Crystal record: Ta2W4Nb (R-3m)

Ta2W4Nb was built from Ta2W4Mo (R-3m) by replacing Mo by Nb.

Method
We optimised the atoms and lattice with plane-wave r2SCAN, keeping the symmetry. For comparison we relaxed it with PBEsol and the machine-learned potential PET-OMat-S.

Computing times, on virtual CPUs of a shared AMD EPYC server
Method | k-points | One run
r2SCAN | 9×9×9 | 67 s on 1 CPU
PBEsol | 9×9×9 | 42 s on 1 CPU
r2SCAN+SOC | 9×9×9 | 2.4 min on 8 CPUs
HSE06 | 7×7×7 | 42 s on 6 CPUs
PET-OMat-S | n/a | under 1 s on 1 CPU
One run is the wall time to compute the 7-atom cell from scratch, at fixed geometry with those k-points, plus any analysis of its bands, orbitals and charges, which differs between methods.

The resistivity is only the part that phonons cause in a perfect, ordered crystal, by the Boltzmann equation with harmonic phonons and no thermal expansion. In tests, half of 74 compounds measured 1.1 to 2 times r2SCAN's value, or 1.2 to 2.1 times PBEsol's, in part from their defects. A quarter measured more, carbides often several times as much, and a few about a third less than was computed. Spin-orbit coupling is left out, and can matter with Ta or W: in tests with Ta, W, Re, Ir and Pt, leaving it out put the resistivity 4 to 36% low. The mean over directions is the inverse of the mean conductivity, and is near a polycrystal's value.

Structure
data_Ta2W4Nb
_symmetry_space_group_name_H-M 'R-3m'
_symmetry_Int_Tables_number 166
_cell_length_a 4.542
_cell_length_b 4.542
_cell_length_c 19.562
_cell_angle_alpha 90
_cell_angle_beta 90
_cell_angle_gamma 120
loop_
_atom_site_label
_atom_site_fract_x
_atom_site_fract_y
_atom_site_fract_z
Nb1 0 0 0
Ta1 0 0 0.285
W1 0 0 0.1424
W2 0 0 0.4315

Properties
Method | Formation energy (eV/atom) | Volume per atom (Å³) | Resistivity from phonons at 300 K (mean over directions), in μΩ cm | Bulk modulus (GPa)
r2SCAN | −0.068 | 16.64 | 7.1 | n/a
PBEsol | −0.076 | 16.36 | 5.5 | 267
PET-OMat-S | −0.066 | 16.94 | n/a | 243

It has no band gap in r2SCAN, and the states at the Fermi level are mainly W d and Ta d. It has none in HSE06 either.

Stability
At 0 K, r2SCAN finds no imaginary vibration in a supercell of 448 atoms.